Relaxed structures: Na2Ge3P3

In Na2Ge3P3, one P atom in 18 (site 3 of 3) was replaced by Sn, Sb or Te. All runs used one cell of 48 atoms, in which the atoms and the lattice relaxed.

Na2Ge3P3 (P-1), relaxed in r2SCAN+SOC:
{"group": "P-1", "cell": {"a": 3.618, "b": 9.004, "c": 11.362, "alpha": 93.04, "beta": 90.02, "gamma": 101.58}, "sites": [["Ge", "2i", 0.0094, 0.0195, 0.2069], ["Ge", "2i", 0.0435, 0.0868, 0.5884], ["Ge", "2i", 0.3274, 0.6549, 0.2379], ["Na", "2i", 0.1535, 0.3065, 0.0348], ["Na", "2i", 0.1675, 0.335, 0.3607], ["P", "2i", 0.2518, 0.5036, 0.8037], ["P", "2i", 0.3732, 0.7464, 0.4376], ["P", "2i", 0.4352, 0.871, 0.1287]]}

Na2Ge3P3 (P-1), relaxed in revPBE0+SOC:
{"group": "P-1", "cell": {"a": 3.625, "b": 9.132, "c": 11.547, "alpha": 86.26, "beta": 90.0, "gamma": 78.55}, "sites": [["Ge", "2i", 0.0074, 0.9853, 0.2102], ["Ge", "2i", 0.0436, 0.9128, 0.5877], ["Ge", "2i", 0.3274, 0.3452, 0.2411], ["Na", "2i", 0.1529, 0.6941, 0.0347], ["Na", "2i", 0.1665, 0.667, 0.3598], ["P", "2i", 0.2512, 0.4976, 0.8007], ["P", "2i", 0.3743, 0.2515, 0.4376], ["P", "2i", 0.4331, 0.1339, 0.1336]]}

Sn substituting for P (site 3 of 3) in Na2Ge3P3 (P-1), 1 in 18, relaxed in r2SCAN (doubtful: the k-mesh, or the interpolation on it, may be too coarse):
48
Lattice="8.9172 5.4025 -0.0222 -8.9149 5.3988 0.0196 -0.5781 -3.6033 11.3964" pbc="T T T"
Na 2.723 3.597 0.397
Na -6.243 5.404 0.426
Na 2.722 7.206 0.398
Sn -0.902 5.391 1.123
P -1.237 1.889 1.47
P -1.229 8.907 1.469
P 4.363 5.401 2.192
P -4.629 7.196 2.249
Ge 0.049 0.001 2.342
P -4.635 3.602 2.255
Ge 0.247 3.352 2.592
Ge -3.171 5.398 2.62
Ge 0.245 7.435 2.59
Ge -3.222 1.832 2.709
Ge 5.698 3.567 2.685
Na -6.105 5.401 4.122
Na 2.923 3.578 4.198
Na 2.922 7.224 4.203
Ge -1.028 -0.001 4.682
Ge -1.042 3.599 4.737
Ge -1.045 7.198 4.734
P -2.534 1.793 4.98
P 6.382 3.608 4.957
P -2.55 5.398 4.952
P 1.893 1.801 6.379
P -7.034 3.594 6.419
P 1.874 5.401 6.399
Ge 0.4 0.003 6.699
Ge 0.396 3.596 6.729
Ge 0.39 7.201 6.728
Na -3.334 0.003 7.309
Na 5.582 1.781 7.275
Na -3.339 3.613 7.301
Ge 2.609 1.797 8.632
Ge 2.607 5.397 8.647
Ge -6.315 3.604 8.668
Ge -0.645 0.003 9.048
P 3.993 0.004 9.101
P -4.933 1.801 9.121
Ge -0.639 3.601 9.065
P 3.997 3.592 9.09
Ge -0.622 7.198 9.071
P 0.647 -1.787 9.928
P 0.662 1.795 9.919
P 0.66 5.393 9.933
Na -3.518 -0.054 10.971
Na 5.648 1.797 10.972
Na -3.504 3.644 10.966

Sn substituting for P (site 3 of 3) in Na2Ge3P3 (P-1), 1 in 18, relaxed in PBEsol (doubtful: the k-mesh, or the interpolation on it, may be too coarse):
48
Lattice="8.8886 5.373 0.0312 -8.8833 5.3644 -0.0358 -0.5078 -3.5842 11.2822" pbc="T T T"
Na 2.77 3.576 0.398
Na -6.165 5.373 0.363
Na 2.773 7.166 0.396
Sn -0.801 5.35 1.053
P -1.179 1.896 1.386
P -1.166 8.836 1.383
P -4.592 3.585 2.196
P 4.385 5.369 2.184
P -4.58 7.148 2.186
Ge 0.104 0.002 2.259
Ge 0.331 3.3 2.549
Ge -3.095 5.363 2.549
Ge 0.327 7.411 2.538
Ge -3.158 1.826 2.643
Ge 5.736 3.542 2.67
Na -6.058 5.37 4.039
Na 2.983 3.56 4.196
Na 2.976 7.178 4.199
Ge -0.974 -0.003 4.601
Ge -0.994 3.578 4.669
Ge -0.995 7.151 4.661
P -2.491 1.778 4.912
P 6.396 3.589 4.942
P -2.514 5.364 4.882
P 1.904 1.791 6.317
P -6.99 3.572 6.311
P 1.887 5.366 6.348
Ge 0.403 0.003 6.661
Ge 0.4 3.573 6.697
Ge 0.399 7.159 6.689
Na -3.304 0.001 7.205
Na 5.596 1.768 7.232
Na -3.313 3.59 7.195
Ge 2.618 1.785 8.565
Ge -6.284 3.583 8.558
Ge 2.61 5.362 8.591
Ge -0.65 0.007 9.013
P 4.016 0.002 9.044
P -4.885 1.788 9.011
Ge -0.642 3.577 9.034
P 4.022 3.57 9.03
Ge -0.616 7.155 9.029
P 0.654 -1.773 9.892
P 0.679 1.784 9.884
P 0.67 5.359 9.898
Na -3.458 -0.046 10.849
Na -3.441 3.607 10.845
Na 5.646 1.784 10.907

Sn substituting for P (site 3 of 3) in Na2Ge3P3 (P-1), 1 in 18, relaxed in r2SCAN+SOC (doubtful: the k-mesh, or the interpolation on it, may be too coarse):
48
Lattice="8.9132 5.4046 -0.0232 -8.9108 5.4007 0.0203 -0.5789 -3.6048 11.3978" pbc="T T T"
Na 2.72 3.598 0.397
Na -6.24 5.406 0.425
Na 2.721 7.209 0.398
Sn -0.901 5.395 1.128
P -1.236 1.885 1.471
P -1.229 8.915 1.47
P 4.359 5.403 2.193
P -4.627 7.199 2.249
Ge 0.047 0.001 2.344
P -4.633 3.603 2.255
Ge 0.244 3.355 2.59
Ge -3.171 5.4 2.623
Ge 0.243 7.438 2.588
Ge -3.221 1.832 2.71
Ge 5.694 3.57 2.685
Na -6.106 5.403 4.122
Na 2.919 3.579 4.197
Na 2.919 7.226 4.203
Ge -1.028 -0.001 4.684
Ge -1.042 3.6 4.736
Ge -1.045 7.201 4.734
P -2.533 1.793 4.981
P 6.378 3.609 4.957
P -2.549 5.399 4.953
P 1.893 1.802 6.38
P -7.03 3.596 6.421
P 1.874 5.403 6.399
Ge 0.4 0.002 6.7
Ge 0.396 3.597 6.729
Ge 0.39 7.203 6.728
Na -3.334 0.002 7.31
Na 5.579 1.781 7.275
Na -3.339 3.614 7.301
Ge 2.608 1.798 8.633
Ge 2.606 5.398 8.648
Ge -6.312 3.605 8.67
Ge -0.645 0.003 9.048
P 3.991 0.004 9.103
P -4.93 1.801 9.123
Ge -0.64 3.602 9.065
P 3.996 3.593 9.092
Ge -0.622 7.201 9.07
P 0.646 -1.788 9.928
P 0.661 1.796 9.92
P 0.658 5.395 9.932
Na -3.51 -0.054 10.971
Na 5.643 1.797 10.973
Na -3.497 3.645 10.966

Sn substituting for P (site 3 of 3) in Na2Ge3P3 (P-1), 1 in 18, relaxed in HSE06:
48
Lattice="8.8964 5.4172 -0.0259 -8.8948 5.4148 0.0238 -0.5815 -3.6128 11.4406" pbc="T T T"
Na 2.724 3.604 0.393
Na -6.227 5.418 0.431
Na 2.725 7.229 0.393
Sn -0.899 5.413 1.122
P -1.237 1.854 1.497
P -1.233 8.976 1.496
P 4.344 5.416 2.227
P -4.595 3.614 2.269
P -4.59 7.215 2.264
Ge 0.03 0 2.367
Ge 0.196 3.388 2.565
Ge 0.197 7.438 2.564
Ge -3.206 1.825 2.745
Ge 5.692 3.59 2.718
Ge -3.139 5.413 2.665
Na -6.116 5.417 4.118
Na 2.873 3.583 4.192
Na 2.873 7.249 4.197
Ge -1.023 -0.001 4.711
Ge -1.037 7.222 4.748
Ge -1.034 3.606 4.752
P -2.522 1.798 5.007
P 6.373 3.618 4.981
P -2.531 5.414 4.984
P 1.889 1.804 6.411
P 1.871 5.415 6.428
P -7.017 3.608 6.452
Ge 0.399 0.003 6.736
Ge 0.397 3.604 6.758
Ge 0.392 7.222 6.754
Na -3.331 0.004 7.343
Na 5.566 1.786 7.306
Na -3.336 3.622 7.335
Ge 2.596 1.803 8.659
Ge -6.306 3.612 8.697
Ge 2.594 5.413 8.67
Ge -0.646 0.003 9.086
P 3.977 0.003 9.13
Ge -0.643 3.609 9.098
P 3.981 3.603 9.12
Ge -0.624 7.219 9.097
P -4.926 1.805 9.155
P 0.659 1.802 9.948
P 0.647 -1.795 9.954
P 0.656 5.409 9.956
Na -3.488 -0.062 11.01
Na 5.62 1.803 11.011
Na -3.48 3.666 11.006

Sb substituting for P (site 3 of 3) in Na2Ge3P3 (P-1), 1 in 18, relaxed in r2SCAN:
48
Lattice="8.8646 5.4613 -0.0357 -8.8622 5.4575 0.0331 -0.5925 -3.6425 11.3604" pbc="T T T"
Na 2.715 3.635 0.381
Na -6.204 5.46 0.436
Na 2.716 7.287 0.38
Sb -0.968 5.456 1.27
P -1.219 1.81 1.476
P -1.216 9.103 1.475
P 4.304 5.459 2.206
P -4.589 3.635 2.255
P -4.587 7.28 2.251
Ge 0.004 -0.002 2.35
Ge 0.192 3.418 2.479
Ge 0.193 7.494 2.479
Ge -3.199 1.828 2.711
Ge 5.665 3.629 2.675
Ge -3.206 5.458 2.685
Na 2.848 3.618 4.147
Na -6.164 5.458 4.076
Na 2.848 7.3 4.148
Ge -1.039 -0.002 4.687
Ge -1.026 3.629 4.69
Ge -1.029 7.286 4.688
P 6.341 3.64 4.948
P -2.522 1.819 4.983
P -2.507 5.456 4.953
P 1.885 1.817 6.363
P -6.981 3.636 6.41
P 1.877 5.46 6.373
Ge 0.402 -0.001 6.684
Ge 0.402 3.636 6.689
Ge 0.398 7.281 6.687
Na 5.523 1.809 7.232
Na -3.343 0.004 7.283
Na -3.354 3.643 7.266
Ge 2.593 1.816 8.617
Ge 2.59 5.461 8.629
Ge -6.275 3.637 8.666
Ge -0.644 0 9.019
Ge -0.642 3.641 9.019
Ge -0.629 7.277 9.023
P 3.966 0.002 9.078
P -4.9 1.819 9.127
P 3.966 3.634 9.073
P 0.629 -1.814 9.902
P 0.64 1.819 9.889
P 0.633 5.453 9.901
Na -3.421 -0.087 10.95
Na 5.579 1.817 10.932
Na -3.413 3.718 10.945

Sb substituting for P (site 3 of 3) in Na2Ge3P3 (P-1), 1 in 18, relaxed in PBEsol:
48
Lattice="8.8321 5.4362 0.0188 -8.8278 5.4292 -0.0232 -0.5204 -3.6267 11.2629" pbc="T T T"
Na 2.749 3.617 0.383
Na -6.143 5.433 0.385
Na 2.751 7.253 0.381
Sb -0.873 5.427 1.201
P -1.167 1.806 1.402
P -1.163 9.051 1.398
P -4.544 3.621 2.192
P 4.313 5.433 2.201
P -4.541 7.238 2.186
Ge 0.056 -0.004 2.283
Ge 0.262 3.376 2.433
Ge 0.263 7.477 2.431
Ge -3.127 5.429 2.616
Ge -3.138 1.82 2.653
Ge 5.693 3.609 2.671
Na -6.094 5.429 4.007
Na 2.89 3.6 4.144
Na 2.89 7.264 4.146
Ge -0.991 -0.004 4.62
Ge -0.978 3.611 4.628
Ge -0.979 7.248 4.625
P -2.481 1.808 4.922
P 6.347 3.622 4.941
P -2.466 5.429 4.888
P 1.905 1.807 6.317
P -6.926 3.618 6.315
P 1.9 5.432 6.335
Ge 0.416 0 6.655
Ge 0.419 3.618 6.664
Ge 0.418 7.245 6.66
Na -3.307 0.002 7.19
Na 5.532 1.798 7.197
Na -3.316 3.624 7.174
Ge 2.603 1.808 8.565
Ge -6.236 3.618 8.566
Ge 2.598 5.432 8.586
Ge -0.634 0.002 8.99
P 3.994 0.001 9.035
P -4.841 1.807 9.031
Ge -0.632 3.621 8.991
P 3.996 3.615 9.028
Ge -0.619 7.242 8.991
P 0.641 -1.804 9.874
P 0.659 1.809 9.86
P 0.648 5.426 9.872
Na -3.363 -0.08 10.845
Na -3.356 3.686 10.841
Na 5.585 1.806 10.881

Sb substituting for P (site 3 of 3) in Na2Ge3P3 (P-1), 1 in 18, relaxed in r2SCAN+SOC:
48
Lattice="8.8659 5.461 -0.0356 -8.8636 5.4573 0.0331 -0.5925 -3.6422 11.364" pbc="T T T"
Na 2.711 3.635 0.382
Na -6.208 5.46 0.436
Na 2.712 7.286 0.381
Sb -0.973 5.456 1.272
P -1.221 1.811 1.478
P -1.219 9.102 1.477
P 4.303 5.459 2.205
P -4.589 7.28 2.25
P -4.591 3.634 2.254
Ge 0.001 -0.002 2.352
Ge 0.189 3.419 2.481
Ge 0.189 7.493 2.481
Ge -3.201 1.827 2.713
Ge 5.664 3.63 2.676
Ge -3.208 5.457 2.687
Na 2.847 3.618 4.147
Na -6.166 5.457 4.076
Na 2.847 7.299 4.149
Ge -1.037 -0.002 4.692
Ge -1.023 3.629 4.696
Ge -1.025 7.286 4.695
P 6.343 3.64 4.949
P -2.52 1.819 4.984
P -2.504 5.456 4.955
P 1.887 1.817 6.364
P -6.981 3.636 6.411
P 1.88 5.46 6.375
Ge 0.406 -0.001 6.688
Ge 0.406 3.636 6.693
Ge 0.403 7.28 6.693
Na 5.524 1.809 7.234
Na -3.342 0.004 7.286
Na -3.353 3.643 7.269
Ge 2.593 1.817 8.618
Ge 2.591 5.461 8.631
Ge -6.276 3.637 8.667
Ge -0.643 0 9.022
Ge -0.641 3.641 9.022
Ge -0.631 7.277 9.027
P 3.967 0.002 9.081
P -4.9 1.818 9.13
P 3.967 3.634 9.076
P 0.629 -1.814 9.901
P 0.641 1.819 9.888
P 0.634 5.454 9.901
Na 5.582 1.817 10.934
Na -3.413 3.718 10.947
Na -3.421 -0.088 10.953

Te substituting for P (site 3 of 3) in Na2Ge3P3 (P-1), 1 in 18, relaxed in r2SCAN:
48
Lattice="8.9186 5.4359 -0.0141 -8.929 5.4531 0.0084 -0.5617 -3.6354 11.3365" pbc="T T T"
Na 2.749 3.637 0.36
Na -6.254 5.452 0.401
Na 2.743 7.252 0.358
Te -1.02 5.434 1.283
P -1.24 1.803 1.449
P -1.25 9.083 1.447
P -4.64 3.615 2.218
P 4.323 5.436 2.21
P -4.652 7.272 2.217
Ge 0.005 -0.006 2.356
Ge 0.214 3.354 2.462
Ge 0.207 7.542 2.47
Ge -3.218 1.824 2.698
Ge 5.698 3.612 2.686
Ge -3.319 5.447 2.722
Na -6.289 5.439 4.031
Na 2.919 3.62 4.185
Na 2.915 7.261 4.181
Ge -1.042 -0.004 4.685
Ge -1.013 3.6 4.683
Ge -1.02 7.29 4.681
P -2.475 5.438 4.936
P -2.533 1.823 4.968
P 6.385 3.614 4.959
P 1.908 1.803 6.343
P -7.015 3.638 6.371
P 1.899 5.441 6.357
Ge 0.423 -0.008 6.671
Ge 0.429 3.618 6.675
Ge 0.422 7.26 6.674
Na 5.601 1.795 7.248
Na -3.309 0.009 7.289
Na -3.343 3.64 7.256
Ge 2.637 1.805 8.598
Ge -6.291 3.635 8.629
Ge 2.631 5.442 8.611
Ge -0.61 -0.008 9.014
Ge -0.616 3.626 9.007
Ge -0.612 7.253 9.01
P 4.026 0.001 9.067
P -4.905 1.821 9.095
P 4.015 3.621 9.054
P 0.671 -1.816 9.886
P 0.676 1.811 9.871
P 0.666 5.436 9.877
Na -3.438 -0.101 10.902
Na 5.639 1.804 10.894
Na -3.428 3.72 10.891

Te substituting for P (site 3 of 3) in Na2Ge3P3 (P-1), 1 in 18, relaxed in PBEsol:
48
Lattice="8.9095 5.4215 0.033 -8.904 5.4125 -0.0489 -0.4998 -3.6284 11.2166" pbc="T T T"
Na -6.182 5.419 0.343
Na 2.796 3.629 0.359
Na 2.799 7.218 0.351
Te -0.929 5.408 1.233
P -1.189 1.794 1.365
P -1.182 9.028 1.354
P -4.611 3.587 2.165
P 4.347 5.412 2.204
P -4.603 7.225 2.151
Ge 0.06 -0.006 2.275
Ge 0.295 3.306 2.397
Ge 0.296 7.514 2.391
Ge -3.164 1.805 2.632
Ge -3.252 5.405 2.642
Ge 5.744 3.596 2.667
Na -6.235 5.402 3.943
Na 2.971 3.599 4.171
Na 2.969 7.214 4.17
Ge -0.995 -0.011 4.604
Ge -0.954 3.574 4.602
Ge -0.954 7.248 4.596
P -2.486 1.805 4.9
P 6.417 3.603 4.936
P -2.416 5.411 4.853
P 1.916 1.786 6.274
P -6.982 3.6 6.258
P 1.916 5.406 6.296
Ge 0.425 -0.014 6.629
Ge 0.438 3.594 6.634
Ge 0.439 7.219 6.63
Na -3.275 -0.001 7.187
Na 5.632 1.785 7.198
Na -3.302 3.613 7.151
Ge 2.653 1.792 8.522
Ge -6.263 3.601 8.51
Ge 2.646 5.409 8.544
Ge -0.61 -0.006 8.971
P 4.057 -0.004 8.992
P -4.859 1.794 8.97
Ge -0.61 3.606 8.963
P 4.054 3.599 8.975
Ge -0.6 7.215 8.963
P 0.678 -1.806 9.845
P 0.697 1.799 9.819
P 0.684 5.406 9.832
Na -3.395 -0.104 10.773
Na 5.637 1.789 10.817
Na -3.384 3.671 10.761

Te substituting for P (site 3 of 3) in Na2Ge3P3 (P-1), 1 in 18, relaxed in r2SCAN+SOC:
48
Lattice="8.8912 5.4462 -0.0184 -8.896 5.4542 0.007 -0.5635 -3.6453 11.3551" pbc="T T T"
Na 2.747 3.641 0.352
Na -6.23 5.455 0.397
Na 2.721 7.264 0.361
Te -1.03 5.426 1.274
P -1.237 9.088 1.443
P -1.232 1.803 1.45
P -4.599 3.626 2.22
P 4.319 5.445 2.207
P -4.601 7.273 2.212
Ge 0.008 -0.024 2.373
Ge 0.208 3.359 2.469
Ge 0.227 7.584 2.503
Ge -3.198 1.826 2.701
Ge 5.689 3.622 2.69
Ge -3.28 5.448 2.732
Na -6.258 5.415 4.039
Na 2.919 3.618 4.191
Na 2.926 7.28 4.197
Ge -1.041 -0.011 4.691
Ge -1.017 3.6 4.69
Ge -1.007 7.308 4.681
P -2.472 5.439 4.943
P -2.542 1.831 4.973
P 6.358 3.622 4.966
P 1.919 1.798 6.355
P -6.982 3.631 6.385
P 1.903 5.445 6.367
Ge 0.426 -0.011 6.676
Ge 0.436 3.616 6.676
Ge 0.424 7.266 6.68
Na 5.569 1.796 7.248
Na -3.372 3.639 7.241
Na -3.311 0.006 7.292
Ge 2.622 1.802 8.612
Ge -6.278 3.628 8.646
Ge 2.618 5.444 8.623
Ge -0.617 -0.013 9.012
Ge -0.621 3.627 9.001
Ge -0.615 7.256 9.012
P 4.002 -0.005 9.089
P -4.897 1.814 9.118
P 3.995 3.62 9.07
P 0.655 -1.821 9.902
P 0.661 1.809 9.877
P 0.655 5.436 9.885
Na -3.426 -0.115 10.918
Na 5.623 1.801 10.911
Na -3.405 3.714 10.899

Te substituting for P (site 3 of 3) in Na2Ge3P3 (P-1), 1 in 18, relaxed in HSE06:
48
Lattice="8.9397 5.438 -0.0162 -8.9362 5.4323 0.0087 -0.5687 -3.6316 11.389" pbc="T T T"
Na 2.764 3.634 0.355
Na -6.247 5.435 0.396
Na 2.76 7.244 0.357
Te -1.026 5.423 1.312
P -1.248 1.8 1.463
P -1.251 9.062 1.454
P -4.602 3.616 2.241
P 4.356 5.437 2.234
P -4.599 7.252 2.234
Ge -0.002 -0.018 2.373
Ge 0.207 3.338 2.484
Ge 0.221 7.556 2.499
Ge -3.204 1.817 2.729
Ge 5.733 3.62 2.717
Ge -3.275 5.432 2.757
Na -6.294 5.405 4.04
Na 2.934 3.608 4.208
Na 2.942 7.264 4.214
Ge -1.039 -0.009 4.701
Ge -1.012 3.586 4.705
Ge -1.001 7.29 4.697
P -2.54 1.82 4.993
P 6.403 3.62 4.981
P -2.462 5.431 4.96
P 1.916 1.797 6.376
P -7.026 3.618 6.4
P 1.902 5.432 6.386
Ge 0.423 -0.006 6.699
Ge 0.433 3.609 6.705
Ge 0.428 7.25 6.706
Na -3.32 0.002 7.326
Na 5.596 1.796 7.276
Na -3.372 3.628 7.276
Ge 2.623 1.803 8.626
Ge 2.624 5.432 8.634
Ge -6.317 3.614 8.65
Ge -0.614 -0.008 9.042
Ge -0.616 3.622 9.038
Ge -0.604 7.239 9.043
P 4.004 -0.002 9.1
P -4.934 1.803 9.126
P 4.005 3.613 9.089
P 0.669 -1.813 9.916
P 0.673 1.807 9.902
P 0.673 5.425 9.908
Na 5.647 1.805 10.936
Na -3.444 3.703 10.938
Na -3.454 -0.104 10.952
